CsMnBr3 (Pm-3m)

CsMnBr3 was built from CsMnCl3 (Pm-3m) by replacing Cl by Br.

How was it computed?
We optimised the atoms and lattice with plane-wave HSE06 in VASP, keeping the symmetry. For comparison we relaxed it with r2SCAN (VASP) and the machine-learned potential PET-OMat-S.

Computing times, on virtual CPUs of a shared Intel Xeon server
Method | k-points | One run
HSE06 (VASP) | 2×2×2 | not given
r2SCAN (VASP) | 5×5×5 | not given
SCAN (GPAW) | 5×5×5 | 12 min on 6 CPUs
DD-RSH-CAM (VASP) | 3×3×3 | not given
PET-OMat-S | n/a | under 1 s on 1 CPU
PBEsol+DMFT (w2dynamics) | 8×8×8 | not given
One run is the wall time to compute the 10-atom cell from scratch, at fixed geometry with those k-points, plus any analysis of its bands, orbitals and charges, which differs between methods. One run of DD-RSH-CAM (VASP) leaves out the run for its permittivity. Semilocal runs correct the energies, forces and stresses of HSE06 (VASP) for a coarse k-mesh, and a single run's time leaves them out. DMFT's k-points and times are for primitive cells, which can have fewer atoms, and one run covers its bands and all the iterations of its loop.

The formation energy's elemental references include the Br2 molecule and antiferromagnetic fcc Mn. The HSE06 k-mesh is coarse, which can put its gap about 0.05 eV off. Bulk CsMnBr3 was computed with one antiparallel order, which can lower its symmetry. At its relaxed geometry under PBEsol, the parallel order ends about 125 meV per magnetic atom higher, and no other order was tried.

Where are the atoms?
data_CsMnBr3
_symmetry_space_group_name_H-M 'Pm-3m'
_symmetry_Int_Tables_number 221
_cell_length_a 5.422
_cell_length_b 5.422
_cell_length_c 5.422
_cell_angle_alpha 90
_cell_angle_beta 90
_cell_angle_gamma 90
loop_
_atom_site_label
_atom_site_fract_x
_atom_site_fract_y
_atom_site_fract_z
Br1 0 0.5 0.5
Mn1 0.5 0.5 0.5
Cs1 0 0 0

What does the calculation predict?
Property | HSE06 | r2SCAN | PET-OMat-S
Band gap (eV) | 4.02 | 3.32 | n/a
Formation energy (eV/atom) | −1.627 | −1.713 | −1.346
Volume per atom (Å³) | 31.87 | 31.26 | 32.28
Bulk modulus (GPa) | n/a | n/a | 26
Harmonic-mean electron mass (m_e) | 0.273 | 0.797 | n/a
Harmonic-mean hole mass (m_e) | n/a | 0.86 | n/a

PBEsol in the program GPAW disagrees on the band gap, giving 2.13 eV. Dynamical mean-field theory (PBEsol+DMFT in w2dynamics; U = 6.8 eV and J = 0.76 eV on Mn d; a static U of 3 eV on Br p) describes the paramagnet at 600 K. Such results depend on U and J, and a gap is typically 0.6 eV off. The paramagnet is an insulator, whose gap is set by a wide band with few states. It has a gap of about 3.2 eV and unscreened d moments of up to 4.9 μB.

What has been measured?
A sample of this composition has been made, with a cell that fits P63/mmc (Gao et al., 2022).

What is known of its stability?
At 0 K, PET-OMat-S finds no imaginary vibration in a supercell of 80 atoms.